Relaxed structures: PtSe2

In strained PtSe2, one Pt atom in 9 was replaced by Nb, In or Sn. All runs used one cell of 27 atoms, in which the atoms and the lattice normal to the strained plane relaxed.

PtSe2 (P-3m1), under +2.4% of biaxial strain in the (0001) plane, relaxed in PBE+D3(BJ) (VASP):
{"group": "P-3m1", "cell": {"a": 3.862, "c": 4.675}, "sites": [["Pt", "1a", 0, 0, 0], ["Se", "2d", "1/3", "2/3", 0.2634]]}

Nb substituting for Pt in PtSe2 (P-3m1), under +2.4% of biaxial strain in the (0001) plane, 1 in 9, relaxed in PBE+D3(BJ) (VASP):
27
Lattice="-5.7968 3.3468 4.7865 5.7893 3.3468 4.7777 0.0037 6.6871 -4.7777" pbc="T T T"
Se -3.777 8.867 -1.559
Se 1.871 5.606 -1.286
Se 0.024 2.098 -1.185
Se -1.998 5.593 -1.232
Se -0.052 8.963 -1.232
Se 3.985 8.96 -1.185
Pt 1.899 3.388 -0.01
Pt -0.052 6.717 -0.019
Pt 3.806 6.691 -0.01
Nb -5.317 9.756 0.159
Se -0.032 4.485 1.219
Se -1.987 7.833 1.235
Se 1.89 7.815 1.219
Se -1.983 5.611 3.525
Se -0.06 8.941 3.525
Se 1.929 5.573 3.558
Pt -2.038 3.374 4.763
Pt 1.95 3.35 4.779
Pt -0.038 6.709 4.766
Pt 3.864 6.666 4.779
Pt 1.85 10.108 4.763
Se 4.015 4.368 5.961
Se -0.055 4.467 5.985
Se -1.983 7.831 6.004
Se 1.895 7.844 5.985
Se -3.814 4.622 6.204
Se -0.119 11.022 6.204

In substituting for Pt in PtSe2 (P-3m1), under +2.4% of biaxial strain in the (0001) plane, 1 in 9, relaxed in PBE+D3(BJ) (VASP):
{"group": "R-3m", "cell": {"a": 11.586, "c": 14.394}, "sites": [["In", "3a", 0, 0, 0], ["Pt", "6c", 0, 0, 0.333], ["Pt", "18f", 0, 0.3366, 0], ["Se", "18h", 0.0954, 0.5477, 0.5775], ["Se", "18h", 0.1101, 0.2203, 0.5795], ["Se", "18h", 0.1105, 0.221, 0.2459]]}

Sn substituting for Pt in PtSe2 (P-3m1), under +2.4% of biaxial strain in the (0001) plane, 1 in 9, relaxed in PBE+D3(BJ) (VASP):
{"group": "R-3m", "cell": {"a": 11.586, "c": 14.396}, "sites": [["Pt", "6c", 0, 0, 0.3331], ["Pt", "18f", 0, 0.3355, 0], ["Se", "18h", 0.0976, 0.5488, 0.5759], ["Se", "18h", 0.1103, 0.2206, 0.5795], ["Se", "18h", 0.1108, 0.2216, 0.2462], ["Sn", "3a", 0, 0, 0]]}
